Relaxed structures: MoFeRh14

In MoFeRh14, one Rh atom in 28 (site 2 of 5) was replaced by Ni, Pd or Ag. All runs used one cell of 32 atoms, in which the atoms and the lattice relaxed.

MoFeRh14 (P4/mmm), spin-polarized, relaxed in r2SCAN+rVV10 (doubtful):
{"group": "P4/mmm", "cell": {"a": 5.37, "c": 7.562}, "sites": [["Fe", "1c", 0.5, 0.5, 0], ["Mo", "1a", 0, 0, 0], ["Rh", "1b", 0, 0, 0.5], ["Rh", "1d", 0.5, 0.5, 0.5], ["Rh", "2e", 0, 0.5, 0.5], ["Rh", "2f", 0, 0.5, 0], ["Rh", "8r", 0.25, 0.25, 0.2474]]}

Ni substituting for Rh (site 2 of 5) in MoFeRh14 (P4/mmm), 1 in 28, spin-polarized, relaxed in r2SCAN:
{"group": "I4/mmm", "cell": {"a": 7.602, "c": 15.146}, "sites": [["Fe", "4e", 0, 0, 0.2503], ["Mo", "4d", 0, 0.5, 0.25], ["Ni", "2b", 0, 0, 0.5], ["Rh", "2a", 0, 0, 0], ["Rh", "4c", 0, 0.5, 0], ["Rh", "8f", 0.25, 0.25, 0.25], ["Rh", "8h", 0.2485, 0.2485, 0.5], ["Rh", "16n", 0, 0.2496, 0.3746], ["Rh", "16n", 0, 0.2501, 0.1265]]}

Ni substituting for Rh (site 2 of 5) in MoFeRh14 (P4/mmm), 1 in 28, spin-polarized, relaxed in PBEsol:
{"group": "I4/mmm", "cell": {"a": 7.553, "c": 15.047}, "sites": [["Fe", "4e", 0, 0, 0.2503], ["Mo", "4d", 0, 0.5, 0.25], ["Ni", "2b", 0, 0, 0.5], ["Rh", "2a", 0, 0, 0], ["Rh", "4c", 0, 0.5, 0], ["Rh", "8f", 0.25, 0.25, 0.25], ["Rh", "8h", 0.2483, 0.2483, 0.5], ["Rh", "16n", 0, 0.249, 0.3743], ["Rh", "16n", 0, 0.2492, 0.1266]]}

Ni substituting for Rh (site 2 of 5) in MoFeRh14 (P4/mmm), 1 in 28, spin-polarized, relaxed in r2SCAN+rVV10:
{"group": "I4/mmm", "cell": {"a": 7.577, "c": 15.097}, "sites": [["Fe", "4e", 0, 0, 0.2503], ["Mo", "4d", 0, 0.5, 0.25], ["Ni", "2b", 0, 0, 0.5], ["Rh", "2a", 0, 0, 0], ["Rh", "4c", 0, 0.5, 0], ["Rh", "8f", 0.25, 0.25, 0.25], ["Rh", "8h", 0.2485, 0.2485, 0.5], ["Rh", "16n", 0, 0.2494, 0.3746], ["Rh", "16n", 0, 0.2499, 0.1265]]}

Pd substituting for Rh (site 2 of 5) in MoFeRh14 (P4/mmm), 1 in 28, spin-polarized, relaxed in r2SCAN (doubtful):
{"group": "I4/mmm", "cell": {"a": 7.625, "c": 15.183}, "sites": [["Fe", "4e", 0, 0, 0.251], ["Mo", "4d", 0, 0.5, 0.25], ["Pd", "2b", 0, 0, 0.5], ["Rh", "2a", 0, 0, 0], ["Rh", "4c", 0, 0.5, 0], ["Rh", "8f", 0.25, 0.25, 0.25], ["Rh", "8h", 0.2486, 0.2486, 0], ["Rh", "16n", 0, 0.2491, 0.1264], ["Rh", "16n", 0, 0.253, 0.3728]]}

Pd substituting for Rh (site 2 of 5) in MoFeRh14 (P4/mmm), 1 in 28, spin-polarized, relaxed in PBEsol:
{"group": "I4/mmm", "cell": {"a": 7.577, "c": 15.087}, "sites": [["Fe", "4e", 0, 0, 0.2509], ["Mo", "4d", 0, 0.5, 0.25], ["Pd", "2b", 0, 0, 0.5], ["Rh", "2a", 0, 0, 0], ["Rh", "4c", 0, 0.5, 0], ["Rh", "8f", 0.25, 0.25, 0.25], ["Rh", "8h", 0.2487, 0.2487, 0], ["Rh", "16n", 0, 0.2486, 0.1265], ["Rh", "16n", 0, 0.2521, 0.3728]]}

Pd substituting for Rh (site 2 of 5) in MoFeRh14 (P4/mmm), 1 in 28, spin-polarized, relaxed in r2SCAN+rVV10:
{"group": "I4/mmm", "cell": {"a": 7.601, "c": 15.133}, "sites": [["Fe", "4e", 0, 0, 0.251], ["Mo", "4d", 0, 0.5, 0.25], ["Pd", "2b", 0, 0, 0.5], ["Rh", "2a", 0, 0, 0], ["Rh", "4c", 0, 0.5, 0], ["Rh", "8f", 0.25, 0.25, 0.25], ["Rh", "8h", 0.2487, 0.2487, 0], ["Rh", "16n", 0, 0.249, 0.1264], ["Rh", "16n", 0, 0.2527, 0.3729]]}

Ag substituting for Rh (site 2 of 5) in MoFeRh14 (P4/mmm), 1 in 28, spin-polarized, relaxed in r2SCAN (doubtful):
{"group": "I4/mmm", "cell": {"a": 7.638, "c": 15.202}, "sites": [["Ag", "2b", 0, 0, 0.5], ["Fe", "4e", 0, 0, 0.2518], ["Mo", "4d", 0, 0.5, 0.25], ["Rh", "2a", 0, 0, 0], ["Rh", "4c", 0, 0.5, 0], ["Rh", "8f", 0.25, 0.25, 0.25], ["Rh", "8h", 0.246, 0.246, 0], ["Rh", "16n", 0, 0.2489, 0.1266], ["Rh", "16n", 0, 0.2555, 0.3721]]}

Ag substituting for Rh (site 2 of 5) in MoFeRh14 (P4/mmm), 1 in 28, spin-polarized, relaxed in PBEsol:
{"group": "I4/mmm", "cell": {"a": 7.587, "c": 15.11}, "sites": [["Ag", "2b", 0, 0, 0.5], ["Fe", "4e", 0, 0, 0.2516], ["Mo", "4d", 0, 0.5, 0.25], ["Rh", "2a", 0, 0, 0], ["Rh", "4c", 0, 0.5, 0], ["Rh", "8f", 0.25, 0.25, 0.25], ["Rh", "8h", 0.2463, 0.2463, 0], ["Rh", "16n", 0, 0.2483, 0.1267], ["Rh", "16n", 0, 0.2545, 0.3721]]}

Ag substituting for Rh (site 2 of 5) in MoFeRh14 (P4/mmm), 1 in 28, spin-polarized, relaxed in r2SCAN+rVV10:
{"group": "I4/mmm", "cell": {"a": 7.612, "c": 15.153}, "sites": [["Ag", "2b", 0, 0, 0.5], ["Fe", "4e", 0, 0, 0.2517], ["Mo", "4d", 0, 0.5, 0.25], ["Rh", "2a", 0, 0, 0], ["Rh", "4c", 0, 0.5, 0], ["Rh", "8f", 0.25, 0.25, 0.25], ["Rh", "8h", 0.2462, 0.2462, 0], ["Rh", "16n", 0, 0.2487, 0.1266], ["Rh", "16n", 0, 0.2551, 0.3723]]}
